NaLiMg2I6 (Cm)

NaLiMg2I6 was derived from NaHgI3 (C2/m) by replacing 50% of the Na by Li in an ordered pattern, then replacing Hg by Mg.

The geometry is from r2SCAN (our DFT code, 500 eV cutoff) under symmetry constraints. Single-point runs followed with the hybrid HSE06 (our DFT code). Values from PBEsol (our DFT code) follow a separate relaxation.

Computing times, on virtual CPUs of a shared Intel Xeon server
Method | k-points | One run
r2SCAN (our DFT code) | 5×3×5 | 4.1 min on 1 CPU
PBEsol (our DFT code) | 5×3×5 | 2.9 min on 1 CPU
r2SCAN+D3(BJ) (our DFT code) | 5×3×5 | 2.2 min on 2 CPUs
r2SCAN0 (VASP) | 3×2×3 | not given
HSE06 (our DFT code) | 3×2×3 | 84 s on 2 CPUs
One run is the wall time to compute the 10-atom cell from scratch, at fixed geometry with those k-points, plus any analysis of its bands, orbitals and charges, which differs between methods.

Spin-orbit coupling is left out of the properties listed below, though the crystal holds I. The formation energy's elemental references include the I2 molecule.

The crystal is monoclinic (Cm). Its primitive cell in POSCAR format:
NaLiMg2I6
1.0
0 4.4744 0
-1.8144 0 8.6129
9.8026 -2.2372 -0.0392
Li Na I Mg
1 1 6 2
Direct
0.1696 0.3122 0.3392
0.8363 0.6787 0.6725
0.0085 0.7562 0.0171
0.9951 0.2527 0.9902
0.3268 0.9168 0.6535
0.6663 0.0993 0.3327
0.3265 0.4183 0.653
0.6666 0.5639 0.3331
0.409 0.2024 0.8179
0.5954 0.7995 0.1907

Na has 6 I at 3.10 to 3.30 Å; Li has 6 I at 2.91 to 3.35 Å; Mg has 4 I at 2.69 to 2.79 Å.

Band gap (eV): r2SCAN gives 3.98, HSE06 gives 4.31, PBEsol gives 3.19
Formation energy (eV/atom): r2SCAN gives −1.406, PBEsol gives −1.254
Volume per atom (Å³): r2SCAN gives 37.75, PBEsol gives 36.24
Mean static permittivity: r2SCAN gives 7.4
Bulk modulus (GPa): PBEsol gives 14
Harmonic-mean electron mass (m_e): r2SCAN gives 0.328, PBEsol gives 0.292

In r2SCAN the valence edge is mainly I p; the conduction edge is mainly Mg s and I s.

At 0 K, r2SCAN finds no imaginary vibration at the zone centre, though PBEsol finds a vibration that is very soft or unstable.